Relaxed structures: KTaO3

In KTaO3, every K atom was replaced by Rb or Cs. Each began in the structure of KTaO3, and the atoms and the lattice relaxed within its symmetry.

RbTaO3 (Pm-3m), relaxed in r2SCAN (our DFT code):
{"group": "Pm-3m", "cell": {"a": 4.033}, "sites": [["O", "3c", 0, 0.5, 0.5], ["Rb", "1a", 0, 0, 0], ["Ta", "1b", 0.5, 0.5, 0.5]]}

CsTaO3 (Pm-3m), unstable to distortion according to a learned potential, relaxed in r2SCAN (our DFT code):
{"group": "Pm-3m", "cell": {"a": 4.11}, "sites": [["Cs", "1a", 0, 0, 0], ["O", "3c", 0, 0.5, 0.5], ["Ta", "1b", 0.5, 0.5, 0.5]]}

CsTaO3 (Pm-3m), unstable to distortion according to a learned potential, relaxed in r2SCAN+D3(BJ)-ATM (our DFT code):
{"group": "Pm-3m", "cell": {"a": 4.103}, "sites": [["Cs", "1a", 0, 0, 0], ["O", "3c", 0, 0.5, 0.5], ["Ta", "1b", 0.5, 0.5, 0.5]]}

RbTaO3 (Pm-3m), held on the lattice of KTaO3, relaxed in r2SCAN (our DFT code):
{"group": "Pm-3m", "cell": {"a": 3.99}, "sites": [["O", "3c", 0, 0.5, 0.5], ["Rb", "1a", 0, 0, 0], ["Ta", "1b", 0.5, 0.5, 0.5]]}

RbTaO3 (Pm-3m), held on the lattice of KTaO3, relaxed in LDA (Quantum ESPRESSO):
{"group": "Pm-3m", "cell": {"a": 3.956}, "sites": [["O", "3c", 0, 0.5, 0.5], ["Rb", "1a", 0, 0, 0], ["Ta", "1b", 0.5, 0.5, 0.5]]}
